Relaxed structures: TiTaSi4

In TiTaSi4, a fraction x of the Ti atoms was replaced by Hf. Every composition used one cell of 12 atoms with 2 of these sites, and the atoms and the lattice relaxed.

HfTiTa2Si8 (Cm), relaxed in PBEsol (GPAW):
{"group": "Cm", "cell": {"a": 13.866, "b": 3.57, "c": 7.199, "beta": 90.02}, "sites": [["Hf", "2a", 0.1045, 0, 0.8756], ["Si", "2a", 0.0537, 0.5, 0.1313], ["Si", "2a", 0.0552, 0.5, 0.6189], ["Si", "2a", 0.251, 0, 0.6245], ["Si", "2a", 0.2523, 0.5, 0.3721], ["Si", "2a", 0.2541, 0.5, 0.8774], ["Si", "2a", 0.2551, 0, 0.1258], ["Si", "2a", 0.435, 0, 0.3716], ["Si", "2a", 0.4397, 0, 0.8779], ["Ta", "2a", 0.1088, 0, 0.3751], ["Ta", "2a", 0.3947, 0.5, 0.6228], ["Ti", "2a", 0.396, 0.5, 0.1269]]}

HfTaSi4 (C2/m), relaxed in PBEsol (GPAW):
{"group": "C2/m", "cell": {"a": 14.131, "b": 3.605, "c": 7.232, "beta": 90.01}, "sites": [["Hf", "4i", 0.1042, 0, 0.874], ["Si", "4i", 0.0557, 0.5, 0.1313], ["Si", "4i", 0.0591, 0.5, 0.6193], ["Si", "4i", 0.249, 0.5, 0.3754], ["Si", "4i", 0.2493, 0, 0.1265], ["Ta", "4i", 0.1085, 0, 0.378]]}
